Relaxed structures: BeSiN2

In BeSiN2, one Si atom in 16 was replaced by B, Ga or Bi. All runs used one cell of 64 atoms, in which the atoms and the lattice relaxed.

BeSiN2 (Pna21), relaxed in r2SCAN:
{"group": "Pna2_1", "cell": {"a": 4.971, "b": 5.741, "c": 4.673}, "sites": [["Be", "4a", 0.083, 0.8747, 0.0003], ["N", "4a", 0.079, 0.3779, 0.6263], ["N", "4a", 0.0847, 0.8719, 0.6208], ["Si", "4a", 0.0851, 0.3749, 0.0006]]}

BeSiN2 (Pna21), relaxed in r2SCAN+D3(BJ)-ATM:
{"group": "Pna2_1", "cell": {"a": 4.96, "b": 5.727, "c": 4.662}, "sites": [["Be", "4a", 0.083, 0.8748, 0.0003], ["N", "4a", 0.0793, 0.3777, 0.626], ["N", "4a", 0.0844, 0.8722, 0.6211], ["Si", "4a", 0.0852, 0.375, 0.0007]]}

Ga substituting for Si in BeSiN2 (Pna21), 1 in 16, relaxed in r2SCAN:
64
Lattice="4.9948 5.746 4.6861 -4.9892 5.7424 -4.6876 -4.9909 5.7412 4.6879" pbc="T T T"
N -4.562 6.471 -2.918
Be -2.908 3.591 -2.351
Si -2.92 6.462 -2.351
Si -5.432 7.881 -2.348
N -2.92 3.608 -0.569
N -2.892 6.448 -0.598
N -5.469 7.799 -0.625
N -2.771 9.337 -0.622
N -7.903 9.352 -0.571
Si -2.077 5.028 -0.002
Be -4.587 6.462 -0.005
Be -2.053 7.901 -0.011
Ga -4.539 9.326 0.007
Si -7.066 10.784 -0.011
Si -2.036 10.762 -0.013
N -2.117 5.045 1.745
N 0.401 9.316 1.744
N -7.09 10.782 1.748
N -2.091 10.785 1.747
N 0.393 3.569 1.766
N -4.571 6.488 1.775
N 0.433 6.49 1.767
N -2.067 7.881 1.774
N -4.568 12.216 1.771
N -7.05 13.611 1.765
N -2.083 13.62 1.763
N -4.583 9.326 1.901
Be -2.912 3.59 2.34
Be 2.111 3.594 2.35
Be -0.429 5.041 2.346
Si -2.927 6.47 2.338
Si 2.076 6.464 2.339
Si -0.424 7.9 2.335
Be -0.409 10.765 2.336
Si -2.923 12.198 2.332
Si -5.409 13.635 2.338
Si -5.42 7.903 2.368
Be -2.92 9.339 2.365
Be -5.404 10.757 2.368
N -0.481 5.125 4.062
N 2.104 6.436 4.092
N -2.912 6.463 4.091
N -5.402 7.9 4.124
N -0.396 7.927 4.089
N -2.913 9.347 4.145
N -0.424 10.736 4.112
N -5.422 10.755 4.145
N -2.908 12.169 4.087
N -5.356 13.651 4.09
N -5.378 16.51 4.118
Be -4.575 6.465 4.692
Be 0.413 6.46 4.681
Be -2.08 7.893 4.686
Be 2.908 7.891 4.69
Si -4.57 9.326 4.694
Si 0.435 9.333 4.685
Si -2.066 10.769 4.685
Be -4.57 12.201 4.687
Be -2.074 13.621 4.675
Si -4.549 15.081 4.678
N 0.397 9.316 6.436
N -2.087 10.794 6.431
N -2.068 13.626 6.469
Be -0.405 10.776 7.029

Bi substituting for Si in BeSiN2 (Pna21), 1 in 16, spin-polarized, relaxed in r2SCAN:
64
Lattice="5.018 5.7854 4.7177 -5.0209 5.7844 -4.7133 -5.0278 5.7879 4.725" pbc="T T T"
N -4.578 6.499 -2.946
Be -2.931 3.615 -2.368
Si -2.933 6.508 -2.369
Si -5.494 7.889 -2.421
N -5.595 7.708 -0.7
N -2.559 9.398 -0.71
N -2.952 3.645 -0.572
N -2.914 6.503 -0.61
N -7.945 9.433 -0.564
Si -2.119 5.073 0.008
Be -4.654 6.455 -0.022
Be -1.986 7.936 -0.027
Bi -4.554 9.408 0.023
Si -7.176 10.915 -0.011
Si -1.984 10.873 -0.016
N 0.394 9.382 1.746
N -2.12 10.856 1.749
N 0.374 3.577 1.805
N -2.168 5.098 1.753
N 0.436 6.55 1.777
N -4.611 6.563 1.796
N -2.081 7.947 1.792
N -7.148 10.864 1.758
N -4.608 12.293 1.788
N -7.083 13.695 1.775
N -2.136 13.705 1.769
N -4.633 9.395 2.171
Be 2.198 3.61 2.307
Be -0.475 5.12 2.316
Si 2.081 6.507 2.349
Be -2.94 3.622 2.354
Si -2.958 6.536 2.354
Si -0.425 7.963 2.352
Be -0.411 10.83 2.355
Si -2.959 12.273 2.351
Si -5.437 13.727 2.355
Si -5.482 7.929 2.481
Be -2.919 9.398 2.473
Be -5.468 10.858 2.471
N -0.593 5.326 4.021
N -2.969 6.548 4.114
N 2.11 6.46 4.109
N -0.398 8.008 4.109
N -0.439 10.798 4.145
N -2.953 12.234 4.111
N -5.355 13.736 4.113
N -5.471 7.948 4.226
N -2.938 9.42 4.227
N -5.488 10.848 4.228
N -5.375 16.647 4.155
Be -4.595 6.52 4.738
Be 0.373 6.572 4.697
Be 2.886 7.948 4.735
Be -2.098 7.962 4.724
Si -4.62 9.404 4.749
Si 0.42 9.404 4.717
Si -2.085 10.851 4.723
Be -4.601 12.29 4.733
Be -2.142 13.685 4.699
Si -4.576 15.186 4.712
N 0.386 9.38 6.477
N -2.1 10.896 6.467
N -2.082 13.724 6.533
Be -0.406 10.857 7.072
